Crystal record: Nb3TaC3Si (P3m1)

Nb3TaC3Si was built from Nb3VC3Si (P3m1; itself made from Nb4C3Si by substitution) by replacing V by Ta.

Method
Structure relaxed by PBE in the program GPAW. Relaxed separately: the machine-learned potential MACE-MPA-0.

Computing times, on virtual CPUs of a shared server
Method | k-points | One run
PBE (GPAW) | 12×12×2 | 3.8 min on 8 CPUs
r2SCAN (GPAW) | 12×12×2 | 8 min on 8 CPUs
MACE-MPA-0 | n/a | under 1 s on 1 CPU
One run is the wall time to compute the 16-atom cell from scratch, at fixed geometry with those k-points, plus any analysis of its bands, orbitals and charges, which differs between methods.

The density of states is a broadened average over interpolated bands, and can be 20% or more from the value at the Fermi level itself. The formation energy's elemental references include diamond-cubic C.

Structure
The crystal is trigonal (P3m1). Its primitive cell in extended XYZ format, in Å:
16
Lattice="2.7545 0 -1.5903 -2.7545 0 -1.5903 0 22.984 0" pbc="T T T"
C -0.918 22.97 -1.59
C -0.918 11.498 -1.59
C 0.918 20.39 -1.59
C 0 2.593 0
C 0 8.902 0
C 0.918 14.096 -1.59
Si 0 17.233 0
Si 0.918 5.746 -1.59
Ta 0 21.66 0
Ta -0.918 19.194 -1.59
Nb 0.918 1.32 -1.59
Nb 0.918 10.178 -1.59
Nb 0 12.822 0
Nb -0.918 3.765 -1.59
Nb -0.918 7.725 -1.59
Nb -0.918 15.272 -1.59

Stability
At 0 K, MACE-MPA-0 finds no imaginary vibration in a supercell of 64 atoms.

Properties
Property | PBE | MACE-MPA-0
Formation energy (eV/atom) | −0.622 | −0.578
Volume per atom (Å³) | 12.59 | 12.58
Bulk modulus (GPa) | n/a | 258
Density of states within 0.4 eV of E_F (states/eV per atom) | 0.44 | n/a

It has no band gap in PBE.